Computed properties of LaScPtNiZn4 (Amm2)

LaScPtNiZn4 was built from La2PtNiZn4 (Amm2) by replacing 50% of the La by Sc in an ordered pattern.

r2SCAN: meta-GGA DFT (our DFT code), gave the structure
HSE06: hybrid DFT (our DFT code), relaxed for itself
PBEsol: plane-wave DFT (our DFT code), relaxed for itself
PET-OMat-S: machine-learned potential, relaxed for itself

Computing times, on virtual CPUs of a shared AMD EPYC server
Method | k-points | One run
r2SCAN (our DFT code) | 5×9×9 | 1.9 min on 1 CPU
r2SCAN (VASP) | 5×9×9 | not given
PBEsol (our DFT code) | 5×9×9 | 73 s on 1 CPU
r2SCAN+rVV10 (our DFT code) | 5×9×9 | 76 s on 1 CPU
mBEEF (VASP) | 5×9×9 | not given
HSE06 (our DFT code) | 4×7×7 | 1.9 min on 4 CPUs
HISS (our DFT code) | 4×7×7 | 1.7 min on 4 CPUs
PET-OMat-S | n/a | under 1 s on 1 CPU
PBEsol+DMFT (w2dynamics) | 10×10×4 | not given
One run is the wall time to compute the 8-atom cell from scratch, at fixed geometry with those k-points, plus any analysis of its bands, orbitals and charges, which differs between methods. DMFT's k-points and times are for primitive cells, which can have fewer atoms, and one run covers its bands and all the iterations of its loop.

The properties listed below are for a state with no moment on Ni. HSE06 tends to make a metal's bands too wide and its moments too large, so a GGA is often nearer to measurement. The density of states is a broadened average over interpolated bands, and can be 20% or more from the value at the Fermi level itself.

The crystal is orthorhombic (Amm2). Its primitive cell in POSCAR format:
LaScPtNiZn4
1.0
7.5563 0 0
0 1.9658 4.8056
0 -1.9658 4.8056
Ni Zn Sc La Pt
1 4 1 1 1
Direct
0 0.2729 0.2729
0.1775 0.7065 0.7065
0.8225 0.7065 0.7065
0.2712 0.4095 0.4095
0.7288 0.4095 0.4095
0 0.9941 0.9941
0.5 0.1273 0.1273
0.5 0.844 0.844

Method | Formation energy (eV/atom) | Volume per atom (Å³) | Bulk modulus (GPa) | Density of states within 0.4 eV of E_F (states/eV per atom)
r2SCAN | −0.523 | 17.85 | n/a | 0.49
HSE06 | −0.542 | 18.20 | n/a | 0.39
PBEsol | −0.484 | 17.37 | n/a | 0.52
PET-OMat-S | −0.509 | 18.22 | 83 | n/a

It has no band gap in r2SCAN. It has none in HSE06 or HISS either. Dynamical mean-field theory (PBEsol+DMFT in w2dynamics; U = 8.5 eV and J = 0.93 eV on Ni d; no 4f states) describes the paramagnet at 600 K. Such results depend on U and J. The paramagnet is a Fermi liquid. It has a mass enhancement of 1.0 and no large unscreened d moment.

At 0 K, PET-OMat-S finds no imaginary vibration in a supercell of 64 atoms. Its r2SCAN energy of mixing from La2PtNiZn4 and Sc2PtNiZn4 in the Amm2 structure is +46 meV/atom.